CoRh3Se8 (R-3m)

CoRh3Se8 was modelled from CoO2 (C2/m) by replacing 75% of the Co by Rh in an ordered pattern, then replacing O by Se.

Method
rVV10: plane-wave DFT (our DFT code), gave the structure
HSE06: hybrid DFT (our DFT code), at the rVV10 geometry
r2SCAN+rVV10: meta-GGA DFT (our DFT code), relaxed for itself

Computing times, on virtual CPUs of a shared Intel Xeon server
Method | k-points | One run
rVV10 (our DFT code) | 5×5×5 | 2.2 min on 1 CPU
r2SCAN+rVV10 (our DFT code) | 5×5×5 | 2.9 min on 1 CPU
v2-sregTM (VASP) | 5×5×5 | not given
HSE06 (our DFT code) | 5×5×5 | 2.9 min on 8 CPUs
HSE03 (our DFT code) | 3×3×3 | 3.4 min on 2 CPUs
PBEsol+DMFT (w2dynamics) | 6×6×6 | not given
One run is the wall time to compute the 12-atom cell from scratch, at fixed geometry with those k-points, plus any analysis of its bands, orbitals and charges, which differs between methods. DMFT's k-points and times are for primitive cells, which can have fewer atoms, and one run covers its bands and all the iterations of its loop.

A machine-learned potential finds that this structure, once disturbed, distorts and gains at least 29 meV per atom. rVV10: This metal's phonons change too much with the k-mesh or smearing to give. The properties listed below are for a state with no moment on Co. HSE06 tends to make a metal's bands too wide and its moments too large, so a GGA is often nearer to measurement. The density of states is a broadened average over interpolated bands, and can be 20% or more from the value at the Fermi level itself. The geometry comes from the rVV10 functional, which tends to make lattice constants too large, by up to about 3%.

Structure
data_CoRh3Se8
_symmetry_space_group_name_H-M 'R-3m'
_symmetry_Int_Tables_number 166
_cell_length_a 7.217
_cell_length_b 7.217
_cell_length_c 16.878
_cell_angle_alpha 90
_cell_angle_beta 90
_cell_angle_gamma 120
loop_
_atom_site_label
_atom_site_fract_x
_atom_site_fract_y
_atom_site_fract_z
Se1 0.1598 0.3197 0.0804
Se2 0 0 0.2496
Rh1 0 0.5 0
Co1 0 0 0

Properties
Property | Method and value
Formation energy (eV/atom) | rVV10 gives −0.273, r2SCAN+rVV10 gives −0.361
Volume per atom (Å³) | rVV10 gives 21.15, r2SCAN+rVV10 gives 20.10
Density of states within 0.4 eV of E_F (states/eV per atom) | rVV10 gives 0.80, HSE06 gives 0.44, r2SCAN+rVV10 gives 0.65

It has no band gap in rVV10, and the states at the Fermi level are mainly Se p and Rh d. It has none in HSE06 either. Dynamical mean-field theory (PBEsol+DMFT in w2dynamics; U = 8.1 eV and J = 0.88 eV on Co d; U = 4.5 eV and J = 0.67 eV on Rh d; a static U of 3 eV on Se p) describes the paramagnet at 600 K. Such results depend on U and J, and some true Mott insulators stay metals. The paramagnet is a Fermi liquid. It has a mass enhancement of 1.1 and no large unscreened d moment.

Stability
At 0 K, rVV10 finds it unstable, with imaginary vibration at the zone centre (down to 74i cm⁻¹).